Relaxed structures: Ga4Te2SeS

One point defect at a time was put into Ga4Te2SeS: S vacancy; Te vacancy (site 1 of 2); S-on-Te antisite (site 2 of 2). The perfect cell has 32 atoms. Its lattice was held, and the atoms relaxed.

A neutral S vacancy in Ga4Te2SeS (P3m1), 32-atom cell, relaxed in PBE+D3(BJ) (GPAW):
{"group": "P3m1", "cell": {"a": 7.796, "c": 16.129}, "sites": [["Ga", "1a", 0, 0, 0.1739], ["Ga", "1a", 0, 0, 0.3254], ["Ga", "1c", "2/3", "1/3", 0.6617], ["Ga", "1c", "2/3", "1/3", 0.8134], ["Ga", "3d", 0.0008, 0.5004, 0.1756], ["Ga", "3d", 0.0016, 0.5008, 0.3275], ["Ga", "3d", 0.1616, 0.3233, 0.6615], ["Ga", "3d", 0.1651, 0.3301, 0.8159], ["S", "3d", 0.002, 0.501, 0.6048], ["Se", "1c", "2/3", "1/3", 0.1054], ["Se", "3d", 0.1672, 0.3344, 0.1043], ["Te", "1a", 0, 0, 0.9034], ["Te", "1c", "2/3", "1/3", 0.41], ["Te", "3d", 0.1654, 0.3308, 0.4118], ["Te", "3d", 0.5009, 0.0017, 0.8988]]}

A neutral Te vacancy (site 1 of 2) in Ga4Te2SeS (P3m1), 32-atom cell, relaxed in PBE+D3(BJ) (GPAW):
{"group": "P3m1", "cell": {"a": 7.796, "c": 16.129}, "sites": [["Ga", "1a", 0, 0, 0.6652], ["Ga", "1a", 0, 0, 0.8172], ["Ga", "1b", "1/3", "2/3", 0.1765], ["Ga", "1b", "1/3", "2/3", 0.3275], ["Ga", "3d", 0.0002, 0.5001, 0.8162], ["Ga", "3d", 0.0002, 0.5001, 0.6642], ["Ga", "3d", 0.2887, 0.1444, 0.3278], ["Ga", "3d", 0.3232, 0.1616, 0.1739], ["S", "1b", "1/3", "2/3", 0.6053], ["S", "3d", 0.3318, 0.1659, 0.6051], ["Se", "1a", 0, 0, 0.0955], ["Se", "3d", 0.5002, 0.0005, 0.107], ["Te", "1b", "1/3", "2/3", 0.9008], ["Te", "3d", 0.3342, 0.1671, 0.9006], ["Te", "3d", 0.5023, 0.0046, 0.4065]]}

A neutral S-on-Te antisite (site 2 of 2) in Ga4Te2SeS (P3m1), 32-atom cell, relaxed in PBE+D3(BJ) (GPAW):
{"group": "P3m1", "cell": {"a": 7.796, "c": 16.129}, "sites": [["Ga", "1a", 0, 0, 0.1721], ["Ga", "1a", 0, 0, 0.3236], ["Ga", "1c", "2/3", "1/3", 0.6673], ["Ga", "1c", "2/3", "1/3", 0.8188], ["Ga", "3d", 0.0006, 0.5003, 0.3236], ["Ga", "3d", 0.001, 0.5005, 0.1721], ["Ga", "3d", 0.1606, 0.3213, 0.8205], ["Ga", "3d", 0.1655, 0.331, 0.6682], ["S", "1a", 0, 0, 0.6071], ["S", "1a", 0, 0, 0.882], ["S", "3d", 0.0011, 0.5006, 0.6096], ["Se", "1c", "2/3", "1/3", 0.1027], ["Se", "3d", 0.1663, 0.3325, 0.1014], ["Te", "1c", "2/3", "1/3", 0.4073], ["Te", "3d", 0.1666, 0.3333, 0.4078], ["Te", "3d", 0.5005, 0.001, 0.9032]]}
